Relaxed structures: MgGa3

In MgGa3, every Mg atom was replaced by Ag or Cd. Each began in the structure of MgGa3, and the atoms and the lattice relaxed within its symmetry.

MgGa3 (P4/mmm), relaxed in r2SCAN (VASP):
{"group": "P4/mmm", "cell": {"a": 4.148, "c": 4.116}, "sites": [["Ga", "1c", 0.5, 0.5, 0], ["Ga", "2e", 0, 0.5, 0.5], ["Mg", "1a", 0, 0, 0]]}

MgGa3 (P4/mmm), relaxed in PBEsol (VASP):
{"group": "P4/mmm", "cell": {"a": 4.148, "c": 4.11}, "sites": [["Ga", "1c", 0.5, 0.5, 0], ["Ga", "2e", 0, 0.5, 0.5], ["Mg", "1a", 0, 0, 0]]}

MgGa3 (P4/mmm), relaxed in LDA (GPAW):
{"group": "P4/mmm", "cell": {"a": 4.109, "c": 4.085}, "sites": [["Ga", "1c", 0.5, 0.5, 0], ["Ga", "2e", 0, 0.5, 0.5], ["Mg", "1a", 0, 0, 0]]}

MgGa3 (P4/mmm), relaxed in TM (VASP):
{"group": "P4/mmm", "cell": {"a": 4.104, "c": 4.052}, "sites": [["Ga", "1c", 0.5, 0.5, 0], ["Ga", "2e", 0, 0.5, 0.5], ["Mg", "1a", 0, 0, 0]]}

AgGa3 (P4/mmm), relaxed in r2SCAN (VASP):
{"group": "P4/mmm", "cell": {"a": 4.121, "c": 4.16}, "sites": [["Ag", "1a", 0, 0, 0], ["Ga", "1c", 0.5, 0.5, 0], ["Ga", "2e", 0, 0.5, 0.5]]}

AgGa3 (P4/mmm), relaxed in PBEsol (VASP):
{"group": "P4/mmm", "cell": {"a": 4.093, "c": 4.132}, "sites": [["Ag", "1a", 0, 0, 0], ["Ga", "1c", 0.5, 0.5, 0], ["Ga", "2e", 0, 0.5, 0.5]]}

AgGa3 (P4/mmm), relaxed in LDA (GPAW):
{"group": "P4/mmm", "cell": {"a": 4.054, "c": 4.081}, "sites": [["Ag", "1a", 0, 0, 0], ["Ga", "1c", 0.5, 0.5, 0], ["Ga", "2e", 0, 0.5, 0.5]]}

AgGa3 (P4/mmm), relaxed in TM (VASP):
{"group": "P4/mmm", "cell": {"a": 4.065, "c": 4.098}, "sites": [["Ag", "1a", 0, 0, 0], ["Ga", "1c", 0.5, 0.5, 0], ["Ga", "2e", 0, 0.5, 0.5]]}

CdGa3 (P4/mmm), unstable to distortion according to a learned potential, relaxed in PBEsol (VASP):
{"group": "P4/mmm", "cell": {"a": 4.231, "c": 4.204}, "sites": [["Cd", "1a", 0, 0, 0], ["Ga", "1c", 0.5, 0.5, 0], ["Ga", "2e", 0, 0.5, 0.5]]}

CdGa3 (P4/mmm), unstable to distortion according to a learned potential, relaxed in LDA (GPAW):
{"group": "P4/mmm", "cell": {"a": 4.184, "c": 4.139}, "sites": [["Cd", "1a", 0, 0, 0], ["Ga", "1c", 0.5, 0.5, 0], ["Ga", "2e", 0, 0.5, 0.5]]}

CdGa3 (P4/mmm), unstable to distortion according to a learned potential, relaxed in TM (VASP):
{"group": "P4/mmm", "cell": {"a": 4.194, "c": 4.174}, "sites": [["Cd", "1a", 0, 0, 0], ["Ga", "1c", 0.5, 0.5, 0], ["Ga", "2e", 0, 0.5, 0.5]]}

CdGa3 (P4/mmm), held on the lattice of MgGa3, relaxed in r2SCAN (VASP):
{"group": "P4/mmm", "cell": {"a": 4.149, "c": 4.116}, "sites": [["Cd", "1a", 0, 0, 0], ["Ga", "1c", 0.5, 0.5, 0], ["Ga", "2e", 0, 0.5, 0.5]]}

CdGa3 (P4/mmm), held on the lattice of MgGa3, relaxed in PBEsol (VASP):
{"group": "P4/mmm", "cell": {"a": 4.148, "c": 4.11}, "sites": [["Cd", "1a", 0, 0, 0], ["Ga", "1c", 0.5, 0.5, 0], ["Ga", "2e", 0, 0.5, 0.5]]}

CdGa3 (P4/mmm), held on the lattice of MgGa3, relaxed in LDA (GPAW):
{"group": "P4/mmm", "cell": {"a": 4.109, "c": 4.086}, "sites": [["Cd", "1a", 0, 0, 0], ["Ga", "1c", 0.5, 0.5, 0], ["Ga", "2e", 0, 0.5, 0.5]]}

CdGa3 (P4/mmm), held on the lattice of MgGa3, relaxed in TM (VASP):
{"group": "P4/mmm", "cell": {"a": 4.105, "c": 4.051}, "sites": [["Cd", "1a", 0, 0, 0], ["Ga", "1c", 0.5, 0.5, 0], ["Ga", "2e", 0, 0.5, 0.5]]}
